Crystal record: AuPd2Sn (P3m1)

This crystal was derived from AuAg2Sn (P3m1; itself made from Ag3Sn by substitution) by replacing Ag by Pd.

Structure relaxed by PBEsol in our DFT code.

Computing times, on virtual CPUs of a shared AMD EPYC server
Method | k-points | One run
PBEsol (our DFT code) | 14×14×4 | 42 s on 1 CPU
HSE06 (our DFT code) | 11×11×3 | 87 s on 2 CPUs
HSEsol+SOC (our DFT code) | 11×11×3 | 4.1 min on 8 CPUs
PBEsol+DMFT (w2dynamics) | 20×20×6 | not given
One run is the wall time to compute the 4-atom cell from scratch, at fixed geometry with those k-points, plus any analysis of its bands, orbitals and charges, which differs between methods. DMFT's k-points and times are for primitive cells, which can have fewer atoms, and one run covers its bands and all the iterations of its loop.

A machine-learned potential finds that this structure, once disturbed, distorts and gains at least 220 meV per atom. The plasma energy is the unscreened one, from the bands' slopes on the Fermi surface, which was sampled on a fine grid of its own, and not on the k-mesh. It is not the plasmon's energy, which is shifted by transitions between bands. Among metals that have been measured, Drude fits to optical data mostly come within 10% of such values for simple and noble metals. They are up to about 40% lower for transition metals and their compounds, and lower still for strongly correlated ones. The mean over directions is a root mean square. Spin-orbit coupling can matter with Au: in tests on metals with 5d elements, it lowered the plasma energy by 5% typically and 17% at most. The product ρλ of resistivity and mean free path follows from the Fermi surface alone, which was sampled on a fine grid of its own, and not on the k-mesh. It assumes one mean free path λ for all electrons, and gives neither ρ nor λ by itself. The smaller it is, the less resistivity a thin film's or wire's surfaces add. As a guide to real films it is rough: among metals that have been measured, fits to resistivity against thickness match it for some, and are larger for most, at times tenfold. The mean over directions is a harmonic one, and can be far from the value in any one direction: here the values in the basal plane and along c differ by a factor of up to 1.6. Spin-orbit coupling can matter with Au: in tests on W and Pt, it raised ρλ by 10 to 25%.

data_AuPd2Sn
_symmetry_space_group_name_H-M 'P3m1'
_symmetry_Int_Tables_number 156
_cell_length_a 3.065
_cell_length_b 3.065
_cell_length_c 8.564
_cell_angle_alpha 90
_cell_angle_beta 90
_cell_angle_gamma 120
loop_
_atom_site_label
_atom_site_fract_x
_atom_site_fract_y
_atom_site_fract_z
Pd1 0.3333 0.6667 0.5037
Pd2 0 0 0.752
Sn1 0.3333 0.6667 0.9882
Au1 0 0 0.2561

At 0 K, PBEsol finds no imaginary vibration at the zone centre, though the machine-learned potential PET-OMat-S finds it unstable, with imaginary vibration in a supercell of 64 atoms (down to 35i cm⁻¹).

Property | PBEsol
Formation energy (eV/atom) | −0.018
Volume per atom (Å³) | 17.42
Drude plasma energy (mean over directions), in eV | 5.30
Resistivity times mean free path, ρλ (mean over directions), in 10⁻¹⁶ Ω m² | 11.5

It has no band gap in PBEsol. It has none in HSE06 or HSEsol+SOC either. VdW-DF2 in the program VASP has no result, as it relaxes the parent to another structure. r2SCAN in our DFT code has no result, as its cell changes shape by over a third as it relaxes. Dynamical mean-field theory (PBEsol+DMFT in w2dynamics; U = 5.1 eV and J = 0.7 eV on Pd d) describes the paramagnet at 600 K. Such results depend on U and J. The paramagnet is a Fermi liquid. It has a mass enhancement of 1.0 and no large unscreened d moment.